Relaxed structures: CdHgTe2

One point defect at a time was put into CdHgTe2: Cd vacancy (site 1 of 3); Hg vacancy (site 2 of 3). The perfect cell has 24 atoms. Its lattice was held, and the atoms relaxed.

A neutral Cd vacancy (site 1 of 3) in CdHgTe2 (Pm), 24-atom cell, relaxed in r2SCAN:
23
Lattice="-8.0382 -4.6454 -0.0034 8.0382 -4.6454 0.0034 0.0048 -4.6454 11.366" pbc="T T T"
Hg -0.008 -9.291 0.063
Cd -4.01 -6.973 0.118
Cd 4.028 -6.963 0.121
Hg -0.043 -4.645 0.149
Te 0.004 -9.291 2.897
Te -4.1 -7.112 2.922
Te 3.939 -6.824 2.926
Te 0.184 -4.645 2.931
Cd -1.397 -6.871 3.693
Cd -5.241 -4.645 3.697
Cd -1.397 -2.42 3.693
Te 2.687 -4.645 6.336
Te 2.653 -9.291 6.609
Te -1.318 -6.988 6.605
Te 6.721 -6.948 6.609
Hg -2.678 -4.645 7.515
Hg -2.812 -9.291 7.559
Hg -6.618 -7.103 7.567
Hg 1.42 -6.834 7.57
Te 1.348 -11.605 10.416
Te -2.695 -9.291 10.421
Te 5.354 -9.291 10.406
Te 1.348 -6.976 10.416

A neutral Cd vacancy (site 1 of 3) in CdHgTe2 (Pm), 24-atom cell, relaxed in PBEsol:
23
Lattice="-7.9542 -4.603 -0.0058 7.9542 -4.603 0.0058 0.0081 -4.603 11.2582" pbc="T T T"
Hg -0.002 -9.206 0.065
Cd -3.972 -6.907 0.132
Cd 3.983 -6.902 0.138
Hg -0.025 -4.603 0.139
Te 0.003 -9.206 2.878
Te -4.078 -7.079 2.918
Te 3.876 -6.73 2.924
Te 0.211 -4.603 2.913
Cd -1.387 -6.799 3.651
Cd -5.176 -4.603 3.652
Cd -1.387 -2.407 3.651
Te 2.666 -4.603 6.236
Te 2.63 -9.206 6.54
Te -1.306 -6.923 6.537
Te 6.648 -6.886 6.543
Hg -2.779 -9.206 7.49
Hg -6.548 -7.035 7.473
Hg 1.406 -6.774 7.479
Hg -2.647 -4.603 7.461
Te 1.341 -11.503 10.308
Te -2.663 -9.206 10.331
Te 5.299 -9.206 10.321
Te 1.341 -6.909 10.308

A neutral Hg vacancy (site 2 of 3) in CdHgTe2 (Pm), 24-atom cell, relaxed in r2SCAN:
23
Lattice="-8.0382 -4.6454 -0.0034 8.0382 -4.6454 0.0034 0.0048 -4.6454 11.366" pbc="T T T"
Hg -0.175 -4.645 0.001
Te -4.005 -6.966 2.849
Te 0.004 -9.291 2.851
Te 4.033 -6.971 2.853
Te 0.008 -4.645 2.874
Cd 2.685 -9.291 3.856
Cd -1.325 -6.965 3.887
Cd 6.713 -6.971 3.89
Cd 2.69 -4.645 3.876
Te 2.681 -9.291 6.701
Te -1.431 -7.131 6.713
Te 6.607 -6.805 6.717
Te 2.872 -4.645 6.713
Hg -6.779 -7.112 7.464
Hg 1.259 -6.824 7.468
Hg -2.518 -4.645 7.462
Te -2.695 -9.291 10.173
Te 1.353 -11.585 10.395
Te 5.352 -9.291 10.394
Te 1.353 -6.996 10.395
Cd -3.96 -11.528 11.348
Cd -3.96 -7.053 11.348
Hg 0.02 -4.645 11.321

A neutral Hg vacancy (site 2 of 3) in CdHgTe2 (Pm), 24-atom cell, relaxed in PBEsol:
23
Lattice="-7.9542 -4.603 -0.0058 7.9542 -4.603 0.0058 0.0081 -4.603 11.2582" pbc="T T T"
Te -0.001 -9.206 2.829
Te -3.963 -6.903 2.814
Te 3.992 -6.906 2.819
Te 0.001 -4.603 2.845
Cd 2.66 -9.206 3.814
Cd 2.66 -4.603 3.844
Cd -1.315 -6.9 3.865
Cd 6.64 -6.909 3.871
Te 2.654 -9.206 6.635
Te -1.427 -7.086 6.666
Te 6.527 -6.723 6.672
Te 2.869 -4.603 6.658
Hg -6.7 -7.04 7.395
Hg 1.254 -6.769 7.4
Hg -2.499 -4.603 7.397
Te -2.654 -9.206 10.024
Te 1.342 -11.482 10.294
Te 5.295 -9.206 10.296
Te 1.342 -6.93 10.294
Cd -3.909 -11.41 11.23
Cd -3.909 -7.002 11.23
Hg 0.018 -4.603 11.226
Hg -0.154 -9.206 11.256
